Cubic VMnFeMg from first principles

This crystal was derived from VMnFeAl (F-43m) by replacing Al by Mg.

The geometry is from PBEsol (our DFT code, 420 eV cutoff) under symmetry constraints. Values from the machine-learned potential MACE-MPA-0 follow a separate relaxation.

Computing times, on virtual CPUs of a shared AMD EPYC server
Method | k-points | One run
PBEsol (our DFT code) | 11×11×11 | 35 s on 1 CPU
MS-PBEl (VASP) | 11×11×11 | not given
r2SCAN (GPAW) | 11×11×11 | not given
MACE-MPA-0 | n/a | under 1 s on 1 CPU
PBEsol+DMFT (w2dynamics) | 18×18×18 | not given
One run is the wall time to compute the 4-atom cell from scratch, at fixed geometry with those k-points, plus any analysis of its bands, orbitals and charges, which differs between methods. DMFT's k-points and times are for primitive cells, which can have fewer atoms, and one run covers its bands and all the iterations of its loop.

The formation energy's elemental references include antiferromagnetic fcc Mn. Bulk VMnFeMg was computed with parallel spins. At its relaxed geometry under PBEsol, one antiparallel start ends about 50 meV per magnetic atom higher, and no other order was tried.

The crystal is cubic (F-43m). Its primitive cell in POSCAR format:
VMnFeMg
1.0
0 2.922 2.922
2.922 0 2.922
2.922 2.922 0
Mg V Mn Fe
1 1 1 1
Direct
0.5 0.5 0.5
0 0 0
0.75 0.75 0.75
0.25 0.25 0.25

Property | Method and value
Formation energy (eV/atom) | MACE-MPA-0 gives 0.141
Volume per atom (Å³) | MACE-MPA-0 gives 13.13
Bulk modulus (GPa) | MACE-MPA-0 gives 115

LDA in the program GPAW has no result, as it didn't converge within the allowed steps. The hybrid HSE06 in our DFT code has no result, as its electronic state failed the program's own checks. Dynamical mean-field theory (PBEsol+DMFT in w2dynamics; U = 6.6 eV and J = 0.82 eV on Fe d; U = 6 eV and J = 0.76 eV on Mn d; U = 4.9 eV and J = 0.64 eV on V d) describes the paramagnet at 600 K. Such results depend on U and J. The paramagnet is a metal whose quasiparticles are damped, so its mass enhancement is rough. It has a mass enhancement of 2.6 and unscreened d moments of up to 1.8 μB.

At 0 K, PBEsol finds no imaginary vibration at the zone centre. In PBEsol it is unstable against its elements.